Relaxed structures: Mg2ZrO4

In Mg2ZrO4, every Zr atom was replaced by Ti or Hf. Each began in the structure of Mg2ZrO4, and the atoms and the lattice relaxed within its symmetry.

Mg2ZrO4 (C2/m), relaxed in OFR2 (VASP):
{"group": "C2/m", "cell": {"a": 10.916, "b": 3.323, "c": 5.132, "beta": 106.06}, "sites": [["Mg", "4i", 0.1447, 0.5, 0.5161], ["O", "4i", 0.0506, 0.5, 0.7899], ["O", "4i", 0.1645, 0, 0.3205], ["Zr", "2a", 0, 0, 0]]}

Mg2ZrO4 (C2/m), relaxed in SCAN (VASP):
{"group": "C2/m", "cell": {"a": 10.908, "b": 3.33, "c": 5.137, "beta": 106.06}, "sites": [["Mg", "4i", 0.1454, 0.5, 0.5183], ["O", "4i", 0.0513, 0.5, 0.791], ["O", "4i", 0.1637, 0, 0.3236], ["Zr", "2a", 0, 0, 0]]}

Mg2ZrO4 (C2/m), relaxed in PBEsol+U (SIESTA):
{"group": "C2/m", "cell": {"a": 11.076, "b": 3.334, "c": 5.174, "beta": 106.69}, "sites": [["Mg", "4i", 0.1444, 0.5, 0.5202], ["O", "4i", 0.0489, 0.5, 0.7913], ["O", "4i", 0.1642, 0, 0.3183], ["Zr", "2a", 0, 0, 0]]}

Mg2TiO4 (C2/m), unstable to distortion according to a learned potential, relaxed in r2SCAN (VASP):
{"group": "C2/m", "cell": {"a": 10.908, "b": 3.148, "c": 4.981, "beta": 108.54}, "sites": [["Mg", "4i", 0.1437, 0.5, 0.5251], ["O", "4i", 0.0488, 0.5, 0.798], ["O", "4i", 0.1618, 0, 0.3041], ["Ti", "2a", 0, 0, 0]]}

Mg2TiO4 (C2/m), unstable to distortion according to a learned potential, relaxed in PBEsol (VASP):
{"group": "C2/m", "cell": {"a": 10.956, "b": 3.138, "c": 4.975, "beta": 108.7}, "sites": [["Mg", "4i", 0.1435, 0.5, 0.5257], ["O", "4i", 0.0482, 0.5, 0.7984], ["O", "4i", 0.162, 0, 0.3015], ["Ti", "2a", 0, 0, 0]]}

Mg2TiO4 (C2/m), unstable to distortion according to a learned potential, relaxed in OFR2 (VASP):
{"group": "C2/m", "cell": {"a": 10.909, "b": 3.135, "c": 4.967, "beta": 108.52}, "sites": [["Mg", "4i", 0.1435, 0.5, 0.5245], ["O", "4i", 0.0484, 0.5, 0.7976], ["O", "4i", 0.1624, 0, 0.3016], ["Ti", "2a", 0, 0, 0]]}

Mg2TiO4 (C2/m), unstable to distortion according to a learned potential, relaxed in SCAN (VASP):
{"group": "C2/m", "cell": {"a": 10.89, "b": 3.142, "c": 4.97, "beta": 108.54}, "sites": [["Mg", "4i", 0.1439, 0.5, 0.5256], ["O", "4i", 0.0488, 0.5, 0.7979], ["O", "4i", 0.1618, 0, 0.3044], ["Ti", "2a", 0, 0, 0]]}

Mg2TiO4 (C2/m), unstable to distortion according to a learned potential, relaxed in PBEsol+U (SIESTA):
{"group": "C2/m", "cell": {"a": 11.073, "b": 3.17, "c": 5.029, "beta": 109.07}, "sites": [["Mg", "4i", 0.1437, 0.5, 0.5291], ["O", "4i", 0.0475, 0.5, 0.7989], ["O", "4i", 0.1615, 0, 0.3039], ["Ti", "2a", 0, 0, 0]]}

Mg2HfO4 (C2/m), relaxed in OFR2 (VASP):
{"group": "C2/m", "cell": {"a": 10.942, "b": 3.281, "c": 5.107, "beta": 106.39}, "sites": [["Hf", "2a", 0, 0, 0], ["Mg", "4i", 0.1455, 0.5, 0.5204], ["O", "4i", 0.0513, 0.5, 0.7931], ["O", "4i", 0.1637, 0, 0.3182]]}

Mg2HfO4 (C2/m), relaxed in SCAN (VASP):
{"group": "C2/m", "cell": {"a": 10.927, "b": 3.279, "c": 5.101, "beta": 106.44}, "sites": [["Hf", "2a", 0, 0, 0], ["Mg", "4i", 0.146, 0.5, 0.5221], ["O", "4i", 0.0516, 0.5, 0.7941], ["O", "4i", 0.163, 0, 0.3198]]}

Mg2HfO4 (C2/m), relaxed in PBEsol+U (SIESTA):
{"group": "C2/m", "cell": {"a": 11.093, "b": 3.3, "c": 5.157, "beta": 106.98}, "sites": [["Hf", "2a", 0, 0, 0], ["Mg", "4i", 0.145, 0.5, 0.5233], ["O", "4i", 0.0495, 0.5, 0.7937], ["O", "4i", 0.1636, 0, 0.3167]]}

Mg2TiO4 (C2/m), held on the lattice of Mg2ZrO4, relaxed in r2SCAN (VASP):
{"group": "C2/m", "cell": {"a": 10.928, "b": 3.335, "c": 5.147, "beta": 106.08}, "sites": [["Mg", "4i", 0.1407, 0.5, 0.5111], ["O", "4i", 0.0486, 0.5, 0.8007], ["O", "4i", 0.1574, 0, 0.307], ["Ti", "2a", 0, 0, 0]]}

Mg2TiO4 (C2/m), held on the lattice of Mg2ZrO4, relaxed in PBEsol (VASP):
{"group": "C2/m", "cell": {"a": 10.977, "b": 3.325, "c": 5.139, "beta": 106.27}, "sites": [["Mg", "4i", 0.1405, 0.5, 0.5118], ["O", "4i", 0.0483, 0.5, 0.8018], ["O", "4i", 0.1574, 0, 0.3049], ["Ti", "2a", 0, 0, 0]]}

Mg2TiO4 (C2/m), held on the lattice of Mg2ZrO4, relaxed in OFR2 (VASP):
{"group": "C2/m", "cell": {"a": 10.916, "b": 3.323, "c": 5.132, "beta": 106.06}, "sites": [["Mg", "4i", 0.1404, 0.5, 0.5103], ["O", "4i", 0.0484, 0.5, 0.8008], ["O", "4i", 0.1579, 0, 0.305], ["Ti", "2a", 0, 0, 0]]}

Mg2TiO4 (C2/m), held on the lattice of Mg2ZrO4, relaxed in SCAN (VASP):
{"group": "C2/m", "cell": {"a": 10.907, "b": 3.33, "c": 5.137, "beta": 106.06}, "sites": [["Mg", "4i", 0.1409, 0.5, 0.5117], ["O", "4i", 0.0486, 0.5, 0.8009], ["O", "4i", 0.1573, 0, 0.3074], ["Ti", "2a", 0, 0, 0]]}

Mg2TiO4 (C2/m), held on the lattice of Mg2ZrO4, relaxed in PBEsol+U (SIESTA):
{"group": "C2/m", "cell": {"a": 11.077, "b": 3.334, "c": 5.174, "beta": 106.69}, "sites": [["Mg", "4i", 0.1411, 0.5, 0.5161], ["O", "4i", 0.0472, 0.5, 0.8015], ["O", "4i", 0.158, 0, 0.3056], ["Ti", "2a", 0, 0, 0]]}
